PrNi2C2 (Fddd)

The starting structure is that of GdOs2B2 (Fddd), with Gd replaced by Pr, Os replaced by Ni, and B replaced by C.

VASP relaxed the atoms and the lattice in PBE, with PBE PAW potentials (C, Ni_pv, Pr_3), a 520 eV cutoff, Gaussian smearing of 0.1 eV and 6×6×6 k-points along the computed cell's own vectors. The spins are collinear and spin–orbit coupling is left out, so no moment has an orbital part. An atom's moment is the part within a sphere round it, so the atoms' moments needn't add up to the cell's.

Computing times, on virtual CPUs of a shared server
Method | k-points | Work | Runs | Total CPU time
PBE (VASP) | 6×6×6 | 1 cell of 10 atoms, relaxed | 5 | 2.4 h
A total includes any relaxation, mostly from another method's geometry, and further runs for band edges, spin states, other properties or references, whose cells and meshes can differ.

A machine-learned potential finds that the relaxed structure, once disturbed, distorts and gains about 10 meV per atom or more. The 4f electrons of Pr are frozen in the core, as in Pr³⁺, so no computed moment includes theirs. By Hund's rules the free ion has 3.2 μB, from spin and orbit together, and a crystal's field can lower that. The PBE formation energy is against the pure elements, each relaxed by the same method, and has no fitted corrections. In a test on known compounds, such values lay typically 0.05 eV per atom from measured enthalpies, and over 0.18 in one case of ten.

The crystal is orthorhombic, Fddd (No. 70, origin choice 1), with a = 5.881 Å, b = 9.014 Å, c = 9.203 Å. These and the sites are of the conventional cell, and the computed one has 10 atoms.

Element | Site | Position | Spin moment in PBE, without the 4f electrons of Pr (μB)
C | 16g | 0, 0, 0.1770 | 0.00
Ni | 16f | 0, 0.1350, 0 | 0.00
Pr | 8b | 0, 0, 1/2 | 0.00

Net spin moment of the 10-atom cell, without the 4f electrons of Pr: PBE gives 0.00 μB
Formation energy: PBE gives 0.051 eV/atom
Volume: PBE gives 12.20 Å³ per atom

In PBE the state given has no atom with a moment of 0.1 μB or more, and no gap or one of under 0.1 eV. Its spins started with sizes of 1.5 μB on Ni. The crystal was first relaxed from a start with parallel spins, and two other patterns of signs were then tried at that geometry. Both ended with much the same moments as the first. An order that wasn't tried may lie lower. The relaxation kept the symmetry of the atoms and their starting spins. Any distortions of under 0.02 Å were then averaged out.

As the formation energy is positive, the crystal is unstable against its elements in this method.